Crystal record: Ta2W3V4 (P-3m1)

This crystal was built from Ta2W3Mo4 (P-3m1) by replacing Mo by V.

The geometry is from r2SCAN (our DFT code, 500 eV cutoff) under symmetry constraints. Values from PBEsol (our DFT code) follow a separate relaxation.

Computing times, on virtual CPUs of a shared Intel Xeon server
Method | k-points | One run
r2SCAN (our DFT code) | 8×8×4 | 65 s on 1 CPU
PBEsol (our DFT code) | 8×8×4 | 32 s on 1 CPU
LAK (VASP) | 8×8×4 | not given
HSE06 (our DFT code) | 8×8×4 | 77 s on 6 CPUs
HISS (our DFT code) | 8×8×4 | 86 s on 6 CPUs
One run is the wall time to compute the 9-atom cell from scratch, at fixed geometry with those k-points, plus any analysis of its bands, orbitals and charges, which differs between methods.

The resistivity is only the part that phonons cause in a perfect, ordered crystal, by the Boltzmann equation with harmonic phonons and no thermal expansion. In tests, half of 74 compounds measured 1.1 to 2 times r2SCAN's value, or 1.2 to 2.1 times PBEsol's, in part from their defects. A quarter measured more, carbides often several times as much, and a few about a third less than was computed. Spin-orbit coupling is left out, and can matter with Ta or W: in tests with Ta, W, Re, Ir and Pt, leaving it out put the resistivity 4 to 36% low. The mean over directions is the inverse of the mean conductivity, and is near a polycrystal's value.

The crystal is trigonal (P-3m1). Its primitive cell in JSON:
{"lattice_angstrom": [[4.4043, 0.0, 0.0], [-2.2021, 3.8142, 0.0], [0.0, 0.0, 8.0985]], "species": ["V", "V", "V", "V", "Ta", "Ta", "W", "W", "W"], "fractional": [[0.0, 0.0, 0.3348], [0.0, 0.0, 0.6652], [0.3333, 0.6667, 0.8884], [0.6667, 0.3333, 0.1116], [0.3333, 0.6667, 0.2183], [0.6667, 0.3333, 0.7817], [0.0, 0.0, 0.0], [0.3333, 0.6667, 0.559], [0.6667, 0.3333, 0.441]]}

Method | Formation energy (eV/atom) | Volume per atom (Å³) | Resistivity from phonons at 300 K (mean over directions), in μΩ cm | Bulk modulus (GPa)
r2SCAN | −0.037 | 15.12 | 15.5 | n/a
PBEsol | −0.039 | 14.83 | 13.6 | 238

It has no band gap in r2SCAN. It has none in HSE06 or HISS either.

At 0 K, r2SCAN finds no imaginary vibration in a supercell of 162 atoms.